Crystal record: AgGa5 (I4/mcm)

AgGa5 was derived from AgIn5 (I4/mcm) by replacing In by Cd, then replacing Cd by Ga.

Structure relaxed by PBEsol in our DFT code. Relaxed separately: the hybrid HSE06 (our DFT code), the machine-learned potential PET-OMat-S and r2SCAN (our DFT code).

Computing times, on virtual CPUs of a shared AMD EPYC server
Method | k-points | One run
PBEsol (our DFT code) | 6×6×6 | 49 s on 1 CPU
r2SCAN (our DFT code) | 6×6×6 | 43 s on 1 CPU
TM (VASP) | 6×6×6 | not given
HSE06 (our DFT code) | 6×6×6 | 57 s on 12 CPUs
PET-OMat-S | n/a | under 1 s on 1 CPU
One run is the wall time to compute the 12-atom cell from scratch, at fixed geometry with those k-points, plus any analysis of its bands, orbitals and charges, which differs between methods.

PBEsol: This metal's shear constants change too much with the k-mesh or smearing to give. HSE06 tends to make a metal's bands too wide and its moments too large, so a GGA is often nearer to measurement. The density of states is a broadened average over interpolated bands, and can be 20% or more from the value at the Fermi level itself.

Tetragonal, I4/mcm (No. 140), with a = 6.430 Å, c = 10.463 Å
Ag 4a (0, 0, 1/4)
Ga 4c (0, 0, 0), 16l (0.356, 0.144, 0.1333)

Property | Method and value
Formation energy (eV/atom) | PBEsol gives 0.018, HSE06 gives 0.059, PET-OMat-S gives 0.035, r2SCAN gives 0.101
Volume per atom (Å³) | PBEsol gives 18.03, HSE06 gives 18.72, PET-OMat-S gives 19.36, r2SCAN gives 18.30
Bulk modulus (GPa) | PBEsol gives 67
Density of states within 0.4 eV of E_F (states/eV per atom) | PBEsol gives 0.33, HSE06 gives 0.28, r2SCAN gives 0.31
Highest phonon at Γ (cm⁻¹) | PBEsol gives 210, HSE06 gives 205, PET-OMat-S gives 190, r2SCAN gives 212

It has no band gap in PBEsol, and the states at the Fermi level are mainly Ga p and Ga s. It has none in HSE06 either.

At 0 K, PET-OMat-S finds almost no stiffness against one strain.